Cubic ZrRhAgSn from first principles

This crystal was built from TiRhCuSn (F-43m) by replacing Cu by Ag, then replacing Ti by Zr.

r2SCAN: meta-GGA DFT (our DFT code), gave the structure
PBEsol: plane-wave DFT (our DFT code), relaxed for itself
RPA@r2SCAN: random-phase approximation (VASP), at the r2SCAN geometry
MACE-MPA-0: machine-learned potential, relaxed for itself

Computing times, on virtual CPUs of a shared AMD EPYC server
Method | k-points | One run
r2SCAN (our DFT code) | 10×10×10 | 23 s on 1 CPU
PBEsol (our DFT code) | 10×10×10 | 17 s on 1 CPU
r2SCAN+SOC (VASP) | 10×10×10 | not given
LAK (VASP) | 10×10×10 | not given
MS1 (VASP) | 10×10×10 | not given
RPA@r2SCAN (VASP) | n/a | not given
MACE-MPA-0 | n/a | under 1 s on 1 CPU
One run is the wall time to compute the 4-atom cell from scratch, at fixed geometry with those k-points, plus any analysis of its bands, orbitals and charges, which differs between methods. The RPA's time for a cell covers about twenty starts of its program, on the primitive cell and several k-meshes, which count as one run.

The RPA's numerical error is about 5 meV per atom in a crystal with a clear gap and 15 in one without, or at times three times that, so it doesn't resolve smaller differences. The Fermi velocity is from interpolated bands, which at times puts it 10 to 20% too low. The density of states is a broadened average over interpolated bands, and can be 20% or more from the value at the Fermi level itself.

Property | r2SCAN | PBEsol | RPA@r2SCAN | MACE-MPA-0
Formation energy (eV/atom) | −0.466 | −0.478 | −0.491 | −0.417
Volume per atom (Å³) | 18.12 | 17.74 | n/a | 18.50
Density of states at E_F (states/eV per atom) | 0.23 | 0.29 | n/a | n/a
Highest phonon at Γ (cm⁻¹) | n/a | 169 | n/a | 166
Mean Fermi velocity (10⁵ m/s) | 2.8 | 2.8 | n/a | n/a

It has no band gap in r2SCAN, and the states at the Fermi level are mainly Zr d and Rh d.

At 0 K, r2SCAN finds almost no stiffness against one strain.

The crystal is cubic (F-43m). Its primitive cell in fractional coordinates:
a, b, c = 4.68, 4.68, 4.68 Å; α, β, γ = 60°, 60°, 60°
Zr 0 0 0
Ag 0.25 0.25 0.25
Rh 0.75 0.75 0.75
Sn 0.5 0.5 0.5